Relaxed structures: Ti2MnIn

Films of Ti2MnIn with (110) faces were cut to different thicknesses. Each has the bulk's composition, and bare surfaces. Indices refer to the conventional cell of the ordered crystal (P4/mmm). The in-plane lattice was held at the bulk's, and all atoms relaxed.

Ti2MnIn (P4/mmm), relaxed in r2SCAN+rVV10:
{"group": "P4/mmm", "cell": {"a": 3.071, "c": 6.679}, "sites": [["In", "1d", 0.5, 0.5, 0.5], ["Mn", "1c", 0.5, 0.5, 0], ["Ti", "2g", 0, 0, 0.2059]]}

The (110) surface of Ti2MnIn (P4/mmm), 4.3 Å film, relaxed in r2SCAN:
8
Lattice="6.7129 0 0 0 4.3539 0 0 0 15.1333" pbc="T T F"
In 3.356 0 6.331
Ti 1.336 2.177 6.562
Ti 5.377 2.177 6.562
Mn 0 0 6.655
Mn 0 2.177 8.478
Ti 1.336 0 8.571
Ti 5.377 0 8.571
In 3.356 2.177 8.803

The (110) surface of Ti2MnIn (P4/mmm), 4.3 Å film, relaxed in PBEsol:
8
Lattice="6.8526 0 0 0 4.2672 0 0 0 15.1333" pbc="T T F"
In 3.426 0 6.373
Ti 1.346 2.134 6.577
Ti 5.507 2.134 6.577
Mn 0 0 6.672
Mn 0 2.134 8.461
Ti 1.346 0 8.556
Ti 5.507 0 8.556
In 3.426 2.134 8.76

The (110) surface of Ti2MnIn (P4/mmm), 4.3 Å film, relaxed in r2SCAN+rVV10:
8
Lattice="6.6849 0 0 0 4.3419 0 0 0 15.1333" pbc="T T F"
In 3.342 0 6.334
Ti 1.335 2.171 6.557
Ti 5.35 2.171 6.557
Mn 0 0 6.654
Mn 0 2.171 8.479
Ti 1.335 0 8.576
Ti 5.35 0 8.576
In 3.342 2.171 8.8

The (110) surface of Ti2MnIn (P4/mmm), 6.4 Å film, relaxed in r2SCAN:
12
Lattice="6.7129 0 0 0 4.3539 0 0 0 17.2666" pbc="T T F"
In 3.356 0 6.236
Ti 1.308 2.177 6.466
Ti 5.404 2.177 6.466
Mn 0 0 6.667
Ti 1.384 0 8.633
Ti 5.329 0 8.633
Mn 0 2.177 8.633
In 3.356 2.177 8.633
Mn 0 0 10.599
Ti 1.308 2.177 10.801
Ti 5.404 2.177 10.801
In 3.356 0 11.03

The (110) surface of Ti2MnIn (P4/mmm), 6.4 Å film, relaxed in PBEsol:
12
Lattice="6.8526 0 0 0 4.2672 0 0 0 17.2666" pbc="T T F"
In 3.426 0 6.275
Ti 1.313 2.134 6.508
Ti 5.54 2.134 6.508
Mn 0 0 6.696
Ti 1.399 0 8.633
Ti 5.454 0 8.633
Mn 0 2.134 8.633
In 3.426 2.134 8.633
Mn 0 0 10.57
Ti 1.313 2.134 10.759
Ti 5.54 2.134 10.759
In 3.426 0 10.992

The (110) surface of Ti2MnIn (P4/mmm), 6.4 Å film, relaxed in r2SCAN+rVV10:
12
Lattice="6.6849 0 0 0 4.3419 0 0 0 17.2666" pbc="T T F"
In 3.342 0 6.246
Ti 1.309 2.171 6.464
Ti 5.376 2.171 6.464
Mn 0 0 6.667
Ti 1.383 0 8.633
Ti 5.302 0 8.633
Mn 0 2.171 8.633
In 3.342 2.171 8.633
Mn 0 0 10.6
Ti 1.309 2.171 10.803
Ti 5.376 2.171 10.803
In 3.342 0 11.02

The (110) surface of Ti2MnIn (P4/mmm), 8.5 Å film, relaxed in r2SCAN:
16
Lattice="6.7129 0 0 0 4.3539 0 0 0 19.3999" pbc="T T F"
In 3.356 0 6.189
Ti 1.308 2.177 6.44
Ti 5.405 2.177 6.44
Mn 0 0 6.67
Ti 1.39 0 8.565
Ti 5.323 0 8.565
Mn 0 2.177 8.623
In 3.356 2.177 8.566
Mn 0 0 10.777
In 3.356 0 10.834
Ti 1.39 2.177 10.835
Ti 5.323 2.177 10.835
Mn 0 2.177 12.73
Ti 1.308 0 12.96
Ti 5.405 0 12.96
In 3.356 2.177 13.211

The (110) surface of Ti2MnIn (P4/mmm), 8.5 Å film, relaxed in PBEsol:
16
Lattice="6.8526 0 0 0 4.2672 0 0 0 19.3999" pbc="T T F"
In 3.426 0 6.259
Ti 1.313 2.134 6.506
Ti 5.539 2.134 6.506
Mn 0 0 6.716
Ti 1.401 0 8.588
Ti 5.451 0 8.588
Mn 0 2.134 8.64
In 3.426 2.134 8.58
Mn 0 0 10.76
In 3.426 0 10.82
Ti 1.401 2.134 10.812
Ti 5.451 2.134 10.812
Mn 0 2.134 12.684
Ti 1.313 0 12.894
Ti 5.539 0 12.894
In 3.426 2.134 13.14

The (110) surface of Ti2MnIn (P4/mmm), 8.5 Å film, relaxed in r2SCAN+rVV10:
16
Lattice="6.6849 0 0 0 4.3419 0 0 0 19.3999" pbc="T T F"
In 3.342 0 6.199
Ti 1.308 2.171 6.442
Ti 5.377 2.171 6.442
Mn 0 0 6.671
Ti 1.388 0 8.569
Ti 5.297 0 8.569
Mn 0 2.171 8.626
In 3.342 2.171 8.57
Mn 0 0 10.774
In 3.342 0 10.83
Ti 1.388 2.171 10.831
Ti 5.297 2.171 10.831
Mn 0 2.171 12.729
Ti 1.308 0 12.958
Ti 5.377 0 12.958
In 3.342 2.171 13.201
